Relaxed structures: Ca2NCl

Shear strain was applied to Ca2NCl between [1-100] and [11-20]. The strain is the decrease of the right angle between them, in hundredths of a radian. Indices refer to the conventional cell of the ordered crystal (R-3m). Only the atoms relaxed in the strained cells.

Ca2NCl (R-3m), relaxed in TPSS (VASP):
{"group": "R-3m", "cell": {"a": 3.664, "c": 19.856}, "sites": [["Ca", "6c", 0, 0, 0.2287], ["Cl", "3a", 0, 0, 0], ["N", "3b", 0, 0, 0.5]]}

Ca2NCl (R-3m), relaxed in LDA (CP2K):
{"group": "R-3m", "cell": {"a": 3.585, "c": 19.341}, "sites": [["Ca", "6c", 0, 0, 0.2299], ["Cl", "3a", 0, 0, 0], ["N", "3b", 0, 0, 0.5]]}

Ca2NCl (R-3m), +1.5% shear strain between [1-100] and [11-20], relaxed in PBEsol (VASP):
{"group": "P-1", "cell": {"a": 3.595, "b": 3.619, "c": 6.857, "alpha": 74.84, "beta": 74.87, "gamma": 60.65}, "sites": [["Ca", "2i", 0.2289, 0.2297, 0.313], ["Cl", "1a", 0, 0, 0], ["N", "1h", 0.5, 0.5, 0.5]]}

Ca2NCl (R-3m), +1.5% shear strain between [1-100] and [11-20], relaxed in TPSS (VASP):
{"group": "P-1", "cell": {"a": 3.64, "b": 3.664, "c": 6.944, "alpha": 74.84, "beta": 74.87, "gamma": 60.65}, "sites": [["Ca", "2i", 0.2286, 0.2295, 0.3138], ["Cl", "1a", 0, 0, 0], ["N", "1h", 0.5, 0.5, 0.5]]}

Ca2NCl (R-3m), +1.5% shear strain between [1-100] and [11-20], relaxed in LDA (CP2K):
{"group": "P-1", "cell": {"a": 3.562, "b": 3.585, "c": 6.767, "alpha": 74.78, "beta": 74.81, "gamma": 60.65}, "sites": [["Ca", "2i", 0.2298, 0.2308, 0.3103], ["Cl", "1a", 0, 0, 0], ["N", "1h", 0.5, 0.5, 0.5]]}

Ca2NCl (R-3m), +3% shear strain between [1-100] and [11-20], relaxed in PBEsol (VASP):
{"group": "P-1", "cell": {"a": 3.572, "b": 3.619, "c": 6.853, "alpha": 74.96, "beta": 75.03, "gamma": 61.29}, "sites": [["Ca", "2i", 0.2286, 0.2305, 0.313], ["Cl", "1a", 0, 0, 0], ["N", "1h", 0.5, 0.5, 0.5]]}

Ca2NCl (R-3m), +3% shear strain between [1-100] and [11-20], relaxed in TPSS (VASP):
{"group": "P-1", "cell": {"a": 3.616, "b": 3.664, "c": 6.94, "alpha": 74.97, "beta": 75.04, "gamma": 61.29}, "sites": [["Ca", "2i", 0.2284, 0.2304, 0.3138], ["Cl", "1a", 0, 0, 0], ["N", "1h", 0.5, 0.5, 0.5]]}

Ca2NCl (R-3m), +3% shear strain between [1-100] and [11-20], relaxed in LDA (CP2K):
{"group": "P-1", "cell": {"a": 3.539, "b": 3.586, "c": 6.763, "alpha": 74.9, "beta": 74.97, "gamma": 61.29}, "sites": [["Ca", "2i", 0.2295, 0.2318, 0.3103], ["Cl", "1a", 0, 0, 0], ["N", "1h", 0.5, 0.5, 0.5]]}

Ca2NCl (R-3m), +4.5% shear strain between [1-100] and [11-20], relaxed in PBEsol (VASP):
{"group": "P-1", "cell": {"a": 3.548, "b": 3.619, "c": 6.849, "alpha": 75.09, "beta": 75.2, "gamma": 61.95}, "sites": [["Ca", "2i", 0.2282, 0.2314, 0.313], ["Cl", "1a", 0, 0, 0], ["N", "1h", 0.5, 0.5, 0.5]]}

Ca2NCl (R-3m), +4.5% shear strain between [1-100] and [11-20], relaxed in TPSS (VASP):
{"group": "P-1", "cell": {"a": 3.593, "b": 3.665, "c": 6.936, "alpha": 75.09, "beta": 75.2, "gamma": 61.95}, "sites": [["Ca", "2i", 0.2279, 0.2313, 0.3137], ["Cl", "1a", 0, 0, 0], ["N", "1h", 0.5, 0.5, 0.5]]}

Ca2NCl (R-3m), +4.5% shear strain between [1-100] and [11-20], relaxed in LDA (CP2K):
{"group": "P-1", "cell": {"a": 3.516, "b": 3.586, "c": 6.759, "alpha": 75.03, "beta": 75.14, "gamma": 61.95}, "sites": [["Ca", "2i", 0.2291, 0.2328, 0.3103], ["Cl", "1a", 0, 0, 0], ["N", "1h", 0.5, 0.5, 0.5]]}
